Relaxed structures: LaYAl2O6

One point defect at a time was put into LaYAl2O6: O vacancy (5-fold site); O vacancy (6-fold site); Al vacancy. The perfect cell has 40 atoms. Its lattice was held, and the atoms relaxed.

A neutral O vacancy (5-fold site) in LaYAl2O6 (R32), 40-atom cell, relaxed in PBE (VASP):
39
Lattice="-5.3624 -3.096 4.3335 -5.3624 3.096 -4.3335 0 -6.192 -4.3335" pbc="T T T"
O -5.132 -4.567 -6.599
La -2.709 -4.622 -6.518
O -4.003 -2.085 -6.294
Al -5.362 -3.101 -5.415
O -6.589 -4.194 -4.416
O -8.501 -6.209 -4.306
Y -5.338 -6.15 -4.333
O -9.268 -3.582 -4.258
O -5.703 -1.602 -4.251
Y -2.724 -1.622 -4.333
O -3.811 0.39 -4.335
Y -8.037 -1.616 -4.189
Al -2.686 -4.646 -3.252
Al -8.042 -4.662 -3.241
Al -5.366 0.001 -3.241
O -2.485 -2.961 -2.373
O -6.735 -5.652 -2.282
La -2.657 -7.699 -2.167
O -1.401 -5.522 -2.167
La -0.029 -3.146 -2.167
O -7.736 -3.05 -2.231
O -6.875 -0.502 -2.165
O -4.07 -5.179 -2.068
La -5.33 -3.109 -2.149
O -4.209 -0.919 -2.052
O -1.454 -0.485 -2.102
Al -5.36 -6.194 -1.092
Al -8.044 -1.555 -1.065
Al -2.698 -1.556 -1.092
O -6.579 -7.288 -0.083
O -1.149 -2.078 -0.075
O -5.8 -4.654 0.002
O -3.808 -2.727 -0.027
O -6.495 -1.963 0
O -3.019 -0.063 0.083
Al -5.369 -3.1 1.065
O -4.181 -4.145 2.167
O -5.041 -1.561 2.165
Y -5.425 -3.124 4.189

A neutral O vacancy (6-fold site) in LaYAl2O6 (R32), 40-atom cell, relaxed in PBE (VASP):
39
Lattice="-5.3624 -3.096 4.3335 -5.3624 3.096 -4.3335 0 -6.192 -4.3335" pbc="T T T"
O -4.247 -2.233 -6.697
Al -5.363 -3.095 -5.414
O -5.637 -1.472 -4.438
Y -5.327 -6.121 -4.331
O -3.795 -3.472 -4.33
O -6.491 -4.071 -4.21
O -1.127 -4.08 -4.208
O -3.812 0.561 -4.209
Al -8.033 -4.648 -3.241
Al -2.684 -4.643 -3.247
Al -5.36 0.004 -3.247
O -4.24 -5.325 -2.36
O -6.911 -0.692 -2.359
O -1.562 -0.69 -2.363
O -6.878 -5.722 -2.167
O -1.511 -5.698 -2.156
La -5.352 -3.077 -2.167
La -0.004 -3.107 -2.169
La -2.698 1.519 -2.167
O -7.854 -3.239 -1.973
O -2.506 -3.235 -1.975
O -5.179 1.398 -1.97
Al -5.371 -6.185 -1.092
Al -8.042 -1.55 -1.086
Al -2.678 -1.544 -1.086
O -5.643 -4.561 -0.123
O -8.332 0.08 -0.125
O -2.971 0.075 -0.124
Y -5.316 -9.208 0
O -3.791 -6.567 0
Y -8 -4.578 -0.003
Y -2.646 -4.583 0
O -6.472 -1.926 -0.004
O -1.108 -1.92 0
O -3.819 -2.522 0.104
Al -5.361 -3.096 1.08
O -4.179 -4.158 2.156
La -2.688 -1.557 2.169
O -5.173 -1.699 2.364

A neutral Al vacancy in LaYAl2O6 (R32), 40-atom cell, spin-polarized, relaxed in PBE (VASP):
{"group": "R3", "cell": {"a": 10.725, "c": 13.0}, "sites": [["Al", "3a", 0, 0, 0.2516], ["Al", "9b", 0.0035, 0.5003, 0.7519], ["Al", "9b", 0.1675, 0.3365, 0.5833], ["La", "3a", 0, 0, 0.5163], ["La", "9b", 0.1683, 0.338, 0.8305], ["O", "9b", 0.0065, 0.7282, 0.4935], ["O", "9b", 0.0069, 0.7941, 0.9962], ["O", "9b", 0.0303, 0.8517, 0.6564], ["O", "9b", 0.0534, 0.3799, 0.6726], ["O", "9b", 0.067, 0.1744, 0.1771], ["O", "9b", 0.1106, 0.4415, 0.17], ["O", "9b", 0.1691, 0.1097, 0.336], ["O", "9b", 0.1765, 0.0557, 0.8319], ["Y", "3a", 0, 0, 0.9532], ["Y", "9b", 0.0153, 0.5023, 0.0102]]}
